Relaxed structures: Ta3Sn

In Ta3Sn, a fraction x of the Sn atoms was replaced by Au. Every composition used one cell of 16 atoms with 4 of these sites, and the atoms and the lattice relaxed.

Ta3Sn (Pm-3n), relaxed in HSEsol (our DFT code):
{"group": "Pm-3n", "cell": {"a": 5.254}, "sites": [["Sn", "2a", 0, 0, 0], ["Ta", "6c", 0, 0.5, 0.25]]}

Ta12Sn3Au (Fm-3), relaxed in PBEsol (our DFT code):
{"group": "Fm-3", "cell": {"a": 10.481}, "sites": [["Au", "4a", 0, 0, 0], ["Sn", "4b", 0, 0, 0.5], ["Sn", "8c", 0.25, 0.25, 0.25], ["Ta", "48h", 0, 0.1247, 0.251]]}

Ta12Sn3Au (Fm-3), relaxed in SG4 (VASP):
{"group": "Fm-3", "cell": {"a": 10.493}, "sites": [["Au", "4a", 0, 0, 0], ["Sn", "4b", 0, 0, 0.5], ["Sn", "8c", 0.25, 0.25, 0.25], ["Ta", "48h", 0, 0.1247, 0.2509]]}

Ta12Sn3Au (Fm-3), relaxed in HSE06 (our DFT code):
{"group": "Fm-3", "cell": {"a": 10.549}, "sites": [["Au", "4a", 0, 0, 0], ["Sn", "4b", 0, 0, 0.5], ["Sn", "8c", 0.25, 0.25, 0.25], ["Ta", "48h", 0, 0.1246, 0.253]]}

Ta6SnAu (Pm-3), relaxed in r2SCAN (our DFT code):
{"group": "Pm-3", "cell": {"a": 5.252}, "sites": [["Au", "1a", 0, 0, 0], ["Sn", "1b", 0.5, 0.5, 0.5], ["Ta", "6f", 0, 0.5, 0.2479]]}

Ta6SnAu (Pm-3), relaxed in PBEsol (our DFT code):
{"group": "Pm-3", "cell": {"a": 5.219}, "sites": [["Au", "1a", 0, 0, 0], ["Sn", "1b", 0.5, 0.5, 0.5], ["Ta", "6f", 0, 0.5, 0.2477]]}

Ta6SnAu (Pm-3), relaxed in SG4 (VASP):
{"group": "Pm-3", "cell": {"a": 5.225}, "sites": [["Au", "1a", 0, 0, 0], ["Sn", "1b", 0.5, 0.5, 0.5], ["Ta", "6f", 0, 0.5, 0.2478]]}

Ta6SnAu (Pm-3), relaxed in HSE06 (our DFT code):
{"group": "Pm-3", "cell": {"a": 5.252}, "sites": [["Au", "1a", 0, 0, 0], ["Sn", "1b", 0.5, 0.5, 0.5], ["Ta", "6f", 0, 0.5, 0.2479]]}

Ta6SnAu (Pm-3), relaxed in HSEsol (our DFT code):
{"group": "Pm-3", "cell": {"a": 5.213}, "sites": [["Au", "1a", 0, 0, 0], ["Sn", "1b", 0.5, 0.5, 0.5], ["Ta", "6f", 0, 0.5, 0.2477]]}

Ta12SnAu3 (Fm-3), relaxed in PBEsol (our DFT code):
{"group": "Fm-3", "cell": {"a": 10.403}, "sites": [["Au", "4b", 0, 0, 0.5], ["Au", "8c", 0.25, 0.25, 0.25], ["Sn", "4a", 0, 0, 0], ["Ta", "48h", 0, 0.2446, 0.1259]]}

Ta12SnAu3 (Fm-3), relaxed in SG4 (VASP):
{"group": "Fm-3", "cell": {"a": 10.41}, "sites": [["Au", "4b", 0, 0, 0.5], ["Au", "8c", 0.25, 0.25, 0.25], ["Sn", "4a", 0, 0, 0], ["Ta", "48h", 0, 0.2446, 0.1259]]}

Ta12SnAu3 (Fm-3), relaxed in HSE06 (our DFT code):
{"group": "Fm-3", "cell": {"a": 10.474}, "sites": [["Au", "4b", 0, 0, 0.5], ["Au", "8c", 0.25, 0.25, 0.25], ["Sn", "4a", 0, 0, 0], ["Ta", "48h", 0, 0.2412, 0.1261]]}

Ta3Au (Pm-3n), relaxed in r2SCAN (our DFT code):
{"group": "Pm-3n", "cell": {"a": 5.21}, "sites": [["Au", "2a", 0, 0, 0], ["Ta", "6c", 0, 0.5, 0.25]]}

Ta3Au (Pm-3n), relaxed in SG4 (VASP):
{"group": "Pm-3n", "cell": {"a": 5.181}, "sites": [["Au", "2a", 0, 0, 0], ["Ta", "6c", 0, 0.5, 0.25]]}

Ta3Au (Pm-3n), relaxed in HSE06 (our DFT code):
{"group": "Pm-3n", "cell": {"a": 5.214}, "sites": [["Au", "2a", 0, 0, 0], ["Ta", "6c", 0, 0.5, 0.25]]}

Ta3Au (Pm-3n), relaxed in HSEsol (our DFT code):
{"group": "Pm-3n", "cell": {"a": 5.175}, "sites": [["Au", "2a", 0, 0, 0], ["Ta", "6c", 0, 0.5, 0.25]]}
